Relaxed structures: Sc2InN3

Films of Sc2InN3 with (010) faces were cut to different thicknesses. Each has the bulk's composition, and bare surfaces. The in-plane lattice was held at the bulk's, and all atoms relaxed.

Sc2InN3 (Immm), relaxed in r2SCAN:
{"group": "Immm", "cell": {"a": 3.23, "b": 4.558, "c": 9.621}, "sites": [["In", "2a", 0, 0, 0], ["N", "2d", 0, 0.5, 0], ["N", "4j", 0, 0.5, 0.3251], ["Sc", "4i", 0, 0, 0.3328]]}

The (010) surface of Sc2InN3 (Immm), 4.6 Å film, relaxed in r2SCAN:
12
Lattice="9.6209 0 0 0 3.2304 0 0 0 15.2915" pbc="T T F"
N 0 0 6.418
N 3.165 0 6.592
N 6.456 0 6.592
Sc 1.579 1.615 6.552
In 4.81 1.615 6.58
Sc 8.042 1.615 6.552
In 0 0 8.711
Sc 3.232 0 8.74
Sc 6.389 0 8.74
N 1.645 1.615 8.7
N 7.975 1.615 8.7
N 4.81 1.615 8.874

The (010) surface of Sc2InN3 (Immm), 4.6 Å film, relaxed in PBE:
12
Lattice="9.6755 0 0 0 3.2495 0 0 0 15.2915" pbc="T T F"
N 0 0 6.406
N 3.17 0 6.584
N 6.506 0 6.584
Sc 1.582 1.625 6.555
In 4.838 1.625 6.565
Sc 8.094 1.625 6.555
In 0 0 8.726
Sc 3.256 0 8.736
Sc 6.419 0 8.736
N 1.668 1.625 8.707
N 8.007 1.625 8.707
N 4.838 1.625 8.885

The (010) surface of Sc2InN3 (Immm), 6.9 Å film, relaxed in r2SCAN:
18
Lattice="9.6209 0 0 0 3.2304 0 0 0 17.583" pbc="T T F"
N 0 0 6.533
N 3.147 0 6.534
N 6.474 0 6.534
In 4.81 1.615 6.502
Sc 1.607 1.615 6.603
Sc 8.014 1.615 6.603
In 0 0 8.791
Sc 3.261 0 8.791
Sc 6.359 0 8.791
N 1.713 1.615 8.791
N 4.81 1.615 8.791
N 7.908 1.615 8.791
N 0 0 11.05
N 3.147 0 11.049
N 6.474 0 11.049
Sc 1.607 1.615 10.979
Sc 8.014 1.615 10.979
In 4.81 1.615 11.081

The (010) surface of Sc2InN3 (Immm), 6.9 Å film, relaxed in PBE:
18
Lattice="9.6755 0 0 0 3.2495 0 0 0 17.583" pbc="T T F"
N 0 0 6.521
N 3.152 0 6.519
N 6.524 0 6.519
In 4.838 1.625 6.477
Sc 1.616 1.625 6.606
Sc 8.059 1.625 6.606
In 0 0 8.791
Sc 3.289 0 8.791
Sc 6.387 0 8.791
N 1.744 1.625 8.791
N 4.838 1.625 8.791
N 7.932 1.625 8.791
Sc 1.616 1.625 10.977
Sc 8.059 1.625 10.977
N 0 0 11.062
N 3.152 0 11.064
N 6.524 0 11.064
In 4.838 1.625 11.106

The (010) surface of Sc2InN3 (Immm), 9.2 Å film, relaxed in r2SCAN:
24
Lattice="9.6209 0 0 0 3.2304 0 0 0 19.8745" pbc="T T F"
N 0 0 6.501
In 4.81 1.615 6.539
N 3.161 0 6.566
N 6.459 0 6.566
Sc 1.609 1.615 6.595
Sc 8.011 1.615 6.595
In 0 0 8.757
Sc 3.231 0 8.809
Sc 6.39 0 8.809
N 1.702 1.615 8.765
N 7.918 1.615 8.765
N 4.81 1.615 8.853
N 0 0 11.021
N 3.108 0 11.109
N 6.513 0 11.109
Sc 1.58 1.615 11.065
In 4.81 1.615 11.118
Sc 8.041 1.615 11.065
In 0 0 13.336
Sc 3.201 0 13.279
Sc 6.42 0 13.279
N 1.649 1.615 13.309
N 7.972 1.615 13.309
N 4.81 1.615 13.373

The (010) surface of Sc2InN3 (Immm), 9.2 Å film, relaxed in PBE:
24
Lattice="9.6755 0 0 0 3.2495 0 0 0 19.8745" pbc="T T F"
N 0 0 6.478
N 3.167 0 6.547
N 6.509 0 6.547
In 4.838 1.625 6.51
Sc 1.618 1.625 6.59
Sc 8.057 1.625 6.59
In 0 0 8.747
Sc 3.253 0 8.806
Sc 6.423 0 8.806
N 1.729 1.625 8.759
N 4.838 1.625 8.85
N 7.946 1.625 8.759
N 0 0 11.025
N 3.108 0 11.115
N 6.567 0 11.115
Sc 1.585 1.625 11.069
In 4.838 1.625 11.128
Sc 8.091 1.625 11.069
Sc 3.219 0 13.285
Sc 6.456 0 13.285
N 1.671 1.625 13.328
N 8.005 1.625 13.328
In 0 0 13.365
N 4.838 1.625 13.396
